Orthorhombic BaSr3Ca4Bi4S2 from first principles

BaSr3Ca4Bi4S2 was built from Sr2Ca2Bi2S (I4/mmm) by replacing 25% of the Sr by Ba in an ordered pattern.

VASP relaxed the cell in HSE06, with PBE PAW potentials (S, Ca_sv, Sr_sv, Ba_sv_GW, Bi_d), a 520 eV cutoff, Gaussian smearing of 0.02 eV, 25% exact exchange screened at 0.2 1/Å, and energies, forces and stresses corrected to twice the k-points along each axis by r2SCAN's change. A copy was also relaxed with r2SCAN (VASP).

Computing times, on virtual CPUs of a shared Intel Xeon server
Method | k-points | One run
HSE06 (VASP) | 2×2×2 | 8 min on 16 CPUs
r2SCAN (VASP) | 4×3×4 | 4 min on 8 CPUs
MGGAC (VASP) | 4×3×4 | 7.1 min on 4 CPUs
One run is the wall time to compute the 14-atom cell from scratch, at fixed geometry with those k-points, plus any analysis of its bands, orbitals and charges, which differs between methods. Semilocal runs correct the energies, forces and stresses of HSE06 (VASP) for a coarse k-mesh, and a single run's time leaves them out.

Spin-orbit coupling is left out of the properties listed below, though the crystal holds Bi. The formation energy's elemental references include the S8 molecule. The HSE06 k-mesh is coarse, which can put its gap about 0.05 eV off.

{"space_group": "Amm2 (No. 38)", "abc_angstrom": [7.42, 7.421, 17.63], "angles": [90, 90, 90], "sites": [["S", "2a", 0, 0, 0.9951], ["S", "2b", 0.5, 0, 0.5004], ["Ca", "8f", 0.2496, 0.2499, 0.4997], ["Ba", "2a", 0, 0, 0.1753], ["Sr", "2b", 0.5, 0, 0.6733], ["Sr", "2b", 0.5, 0, 0.3276], ["Sr", "2a", 0, 0, 0.8263], ["Bi", "2a", 0, 0, 0.3729], ["Bi", "2b", 0.5, 0, 0.8675], ["Bi", "2b", 0.5, 0, 0.1312], ["Bi", "2a", 0, 0, 0.6316]]}

At 0 K, the machine-learned potential PET-OMAD-S finds a vibration that is very soft or unstable.

Property | HSE06 | r2SCAN
Band gap (eV) | 1.24 | 1.06
Formation energy (eV/atom) | −1.416 | −1.505
Volume per atom (Å³) | 34.67 | 34.74
Harmonic-mean electron mass (m_e) | n/a | 0.259

In HSE06 the valence edge is mainly Bi p. Local-orbital PBEsol in the program SIESTA disagrees on the harmonic-mean electron mass, giving 0.068 m_e. PBEsol in the program GPAW disagrees on the band gap, giving 0.64 eV. mBJ in the program VASP has no result, as it failed a test of convergence.